Relaxed structures: Li2MgI4

One point defect at a time was put into Li2MgI4: Li vacancy; I-on-Mg antisite; I vacancy (5-fold site). The perfect cell has 42 atoms. Its lattice was held, and the atoms relaxed.

Li2MgI4 (Cmmm), relaxed in r2SCAN:
{"group": "Cmmm", "cell": {"a": 8.553, "b": 12.041, "c": 4.22}, "sites": [["I", "4g", 0.2396, 0.5, 0], ["I", "4j", 0, 0.2566, 0.5], ["Li", "4e", 0.25, 0.25, 0], ["Mg", "2c", 0, 0.5, 0.5]]}

A neutral Li vacancy in Li2MgI4 (Cmmm), 42-atom cell, relaxed in r2SCAN:
{"group": "P-1", "cell": {"a": 11.215, "b": 11.215, "c": 12.017, "alpha": 75.1, "beta": 75.1, "gamma": 64.93}, "sites": [["I", "2i", 0.006, 0.4934, 0.7482], ["I", "2i", 0.0808, 0.0795, 0.3398], ["I", "2i", 0.0858, 0.0869, 0.8269], ["I", "2i", 0.1601, 0.6735, 0.4176], ["I", "2i", 0.1745, 0.6608, 0.9156], ["I", "2i", 0.2452, 0.2473, 0.5066], ["I", "2i", 0.2484, 0.2591, 0.9921], ["I", "2i", 0.325, 0.8395, 0.5843], ["I", "2i", 0.3387, 0.8234, 0.0852], ["I", "2i", 0.4136, 0.414, 0.6721], ["I", "2i", 0.4203, 0.4194, 0.1601], ["I", "2i", 0.4924, 0.0084, 0.7449], ["Li", "1c", 0, 0.5, 0], ["Li", "1f", 0.5, 0, 0.5], ["Li", "1g", 0, 0.5, 0.5], ["Li", "2i", 0.1658, 0.6657, 0.668], ["Li", "2i", 0.1711, 0.6701, 0.1643], ["Li", "2i", 0.3363, 0.8374, 0.3274], ["Li", "2i", 0.3365, 0.8376, 0.8374], ["Mg", "2i", 0.0832, 0.0834, 0.5838], ["Mg", "2i", 0.2511, 0.2486, 0.7527], ["Mg", "2i", 0.4164, 0.4132, 0.9174]]}

A neutral Li vacancy in Li2MgI4 (Cmmm), 42-atom cell, relaxed in PBEsol:
{"group": "P-1", "cell": {"a": 11.021, "b": 11.021, "c": 11.803, "alpha": 74.94, "beta": 74.94, "gamma": 64.84}, "sites": [["I", "2i", 0.0036, 0.4952, 0.7486], ["I", "2i", 0.0819, 0.0811, 0.3373], ["I", "2i", 0.0844, 0.0853, 0.8295], ["I", "2i", 0.1627, 0.6711, 0.4174], ["I", "2i", 0.1723, 0.6632, 0.9155], ["I", "2i", 0.2464, 0.2488, 0.5043], ["I", "2i", 0.2476, 0.257, 0.995], ["I", "2i", 0.3276, 0.8367, 0.5841], ["I", "2i", 0.3367, 0.827, 0.0848], ["I", "2i", 0.4146, 0.4154, 0.6695], ["I", "2i", 0.4192, 0.4184, 0.1628], ["I", "2i", 0.4951, 0.0052, 0.7452], ["Li", "1c", 0, 0.5, 0], ["Li", "1f", 0.5, 0, 0.5], ["Li", "1g", 0, 0.5, 0.5], ["Li", "2i", 0.1656, 0.6656, 0.668], ["Li", "2i", 0.1713, 0.67, 0.1643], ["Li", "2i", 0.3359, 0.8365, 0.8364], ["Li", "2i", 0.3365, 0.8364, 0.3283], ["Mg", "2i", 0.0833, 0.0833, 0.5837], ["Mg", "2i", 0.2514, 0.2481, 0.7526], ["Mg", "2i", 0.4167, 0.4131, 0.9175]]}

A neutral I-on-Mg antisite in Li2MgI4 (Cmmm), 42-atom cell, spin-polarized, relaxed in r2SCAN:
{"group": "C2/m", "cell": {"a": 18.924, "b": 12.041, "c": 12.017, "beta": 107.75}, "sites": [["I", "2a", 0, 0, 0], ["I", "4g", 0, 0.2741, 0], ["I", "4h", 0, 0.258, 0.5], ["I", "4i", 0.0023, 0.5, 0.2588], ["I", "4i", 0.0071, 0, 0.7288], ["I", "4i", 0.1631, 0.5, 0.5769], ["I", "4i", 0.1692, 0.5, 0.0942], ["I", "4i", 0.1732, 0, 0.5866], ["I", "4i", 0.1827, 0, 0.0794], ["I", "8j", 0.1657, 0.2551, 0.3327], ["I", "8j", 0.1662, 0.2426, 0.832], ["Li", "8j", 0.0002, 0.2504, 0.7492], ["Li", "8j", 0.167, 0.2499, 0.5826], ["Li", "8j", 0.167, 0.2502, 0.0832], ["Mg", "2d", 0, 0.5, 0.5], ["Mg", "4i", 0.1647, 0.5, 0.3348], ["Mg", "4i", 0.1687, 0, 0.8287]]}

A neutral I-on-Mg antisite in Li2MgI4 (Cmmm), 42-atom cell, spin-polarized, relaxed in PBEsol:
{"group": "C2/m", "cell": {"a": 18.608, "b": 11.817, "c": 11.803, "beta": 107.93}, "sites": [["I", "2a", 0, 0, 0], ["I", "4g", 0, 0.2766, 0], ["I", "4h", 0, 0.2555, 0.5], ["I", "4i", 0.0009, 0.5, 0.2558], ["I", "4i", 0.0055, 0, 0.7257], ["I", "4i", 0.1644, 0.5, 0.5796], ["I", "4i", 0.1679, 0.5, 0.091], ["I", "4i", 0.1717, 0, 0.5841], ["I", "4i", 0.1843, 0, 0.0824], ["I", "8j", 0.1658, 0.2529, 0.3326], ["I", "8j", 0.1661, 0.2451, 0.8322], ["Li", "8j", 0.0001, 0.2497, 0.75], ["Li", "8j", 0.1666, 0.2496, 0.0829], ["Li", "8j", 0.1669, 0.2499, 0.5827], ["Mg", "2d", 0, 0.5, 0.5], ["Mg", "4i", 0.1647, 0.5, 0.3344], ["Mg", "4i", 0.1684, 0, 0.8291]]}

A neutral I vacancy (5-fold site) in Li2MgI4 (Cmmm), 42-atom cell, spin-polarized, relaxed in r2SCAN:
41
Lattice="4.2767 -6.0204 8.4405 4.2767 6.0204 8.4405 -8.5533 0 8.4405" pbc="T T T"
I -2.249 0.007 4.214
Li 2.085 -2.933 4.272
Mg -4.287 -0.003 6.345
Li 2.147 -2.996 8.436
Li -2.085 -2.933 8.389
I -6.362 -0.01 8.403
I -2.198 -0.019 8.403
I 2.249 0.007 8.447
Li 2.129 3.02 8.428
Li -2.159 2.99 8.496
I 4.265 -2.927 10.541
Mg 4.302 0.012 10.549
I 4.338 2.955 10.544
I -0.061 -3.066 10.557
Mg -4.277 -0.354 10.551
I -4.277 2.825 10.551
I 0.012 3.093 10.56
Li -6.394 2.99 12.606
Li -2.186 2.998 12.617
Li 2.147 -3 12.674
I -6.356 -0.019 12.698
I -2.192 -0.01 12.699
I 2.241 0.023 12.655
I 6.342 0.026 12.65
Li 2.13 3.024 12.666
Li -2.041 -2.93 12.752
I -4.268 -2.935 14.708
I 0.021 -3.087 14.791
I 4.277 -2.91 14.771
Mg -4.266 -0.003 14.756
Mg 4.277 0.006 14.771
I -4.298 2.933 14.751
I 4.277 2.941 14.771
I -0.009 3.085 14.834
Li -2.236 3.09 16.79
Li -2.091 -3.022 16.925
I -2.214 0.015 16.888
I 2.211 0.026 16.892
I 6.313 0.023 16.887
Mg 4.251 0.012 18.993
I 2.214 0.015 21.094

A neutral I vacancy (5-fold site) in Li2MgI4 (Cmmm), 42-atom cell, spin-polarized, relaxed in PBEsol:
41
Lattice="4.1934 -5.9084 8.3052 4.1934 5.9084 8.3052 -8.3867 0 8.3052" pbc="T T T"
I -2.169 0.011 4.145
Li 2.065 -2.9 4.191
Mg -4.204 0.002 6.239
Li -2.065 -2.9 8.266
Li 2.099 -2.937 8.304
I -6.269 -0.013 8.271
I -2.124 -0.016 8.268
I 2.169 0.011 8.312
Li -2.112 2.941 8.342
Li 2.096 2.966 8.299
I -0.055 -2.982 10.384
I 4.185 -2.899 10.373
Mg -4.193 -0.308 10.381
Mg 4.213 0.012 10.382
I -4.193 2.764 10.381
I 4.249 2.926 10.379
I 0.009 3.01 10.39
I 6.255 0.027 12.449
Li -6.275 2.941 12.421
Li -2.128 2.945 12.426
Li -2.033 -2.902 12.521
Li 2.097 -2.942 12.463
I -6.263 -0.016 12.495
I -2.118 -0.013 12.492
I 2.16 0.021 12.452
Li 2.094 2.972 12.459
I 0.014 -3 14.55
I -4.185 -2.906 14.487
I 4.193 -2.883 14.534
Mg -4.183 0.002 14.524
Mg 4.193 0.009 14.534
I -4.208 2.909 14.518
I 4.193 2.913 14.534
I -0.008 3.002 14.581
Li -2.16 3.007 16.547
Li -2.065 -2.964 16.642
I -2.135 0.02 16.621
I 2.132 0.027 16.619
I 6.227 0.021 16.617
Mg 4.173 0.012 18.686
I 2.135 0.02 20.753
